Relaxed structures: LuScO3

In LuScO3, one Sc atom in 6 was replaced by Al, Ti or Pb. All runs used one cell of 30 atoms, in which the atoms and the lattice relaxed.

Al substituting for Sc in LuScO3 (P3m1), 1 in 6, relaxed in LDA (VASP):
{"group": "P31m", "cell": {"a": 5.901, "c": 11.127}, "sites": [["Al", "1a", 0, 0, 0.8324], ["Lu", "3c", 0, 0.6606, 0.6164], ["Lu", "3c", 0, 0.6668, 0.1166], ["O", "1a", 0, 0, 0.1796], ["O", "1a", 0, 0, 0.6699], ["O", "2b", "1/3", "2/3", 0.185], ["O", "2b", "1/3", "2/3", 0.6892], ["O", "3c", 0, 0.3408, 0.5031], ["O", "3c", 0, 0.3653, 0.0019], ["O", "3c", 0, 0.6691, 0.3311], ["O", "3c", 0, 0.6978, 0.8336], ["Sc", "1a", 0, 0, 0.3679], ["Sc", "2b", "1/3", "2/3", 0.3693], ["Sc", "2b", "1/3", "2/3", 0.8774]]}

Ti substituting for Sc in LuScO3 (P3m1), 1 in 6, spin-polarized, relaxed in LDA (VASP):
{"group": "P31m", "cell": {"a": 5.927, "c": 10.967}, "sites": [["Lu", "3c", 0, 0.667, 0.6192], ["Lu", "3c", 0, 0.6677, 0.116], ["O", "1a", 0, 0, 0.1809], ["O", "1a", 0, 0, 0.6837], ["O", "2b", "1/3", "2/3", 0.18], ["O", "2b", "1/3", "2/3", 0.683], ["O", "3c", 0, 0.3322, 0.5021], ["O", "3c", 0, 0.3328, 0.9994], ["O", "3c", 0, 0.6665, 0.3288], ["O", "3c", 0, 0.6746, 0.8318], ["Sc", "1a", 0, 0, 0.3699], ["Sc", "2b", "1/3", "2/3", 0.3691], ["Sc", "2b", "1/3", "2/3", 0.8706], ["Ti", "1a", 0, 0, 0.8679]]}

Pb substituting for Sc in LuScO3 (P3m1), 1 in 6, spin-polarized, relaxed in LDA (VASP):
{"group": "P31m", "cell": {"a": 5.996, "c": 11.092}, "sites": [["Lu", "3c", 0, 0.6638, 0.1248], ["Lu", "3c", 0, 0.6647, 0.6155], ["O", "1a", 0, 0, 0.18], ["O", "1a", 0, 0, 0.6741], ["O", "2b", "1/3", "2/3", 0.1861], ["O", "2b", "1/3", "2/3", 0.6763], ["O", "3c", 0, 0.3362, 0.4976], ["O", "3c", 0, 0.3568, 0.0061], ["O", "3c", 0, 0.6483, 0.8217], ["O", "3c", 0, 0.6683, 0.3297], ["Pb", "1a", 0, 0, 0.8814], ["Sc", "1a", 0, 0, 0.3699], ["Sc", "2b", "1/3", "2/3", 0.372], ["Sc", "2b", "1/3", "2/3", 0.8695]]}
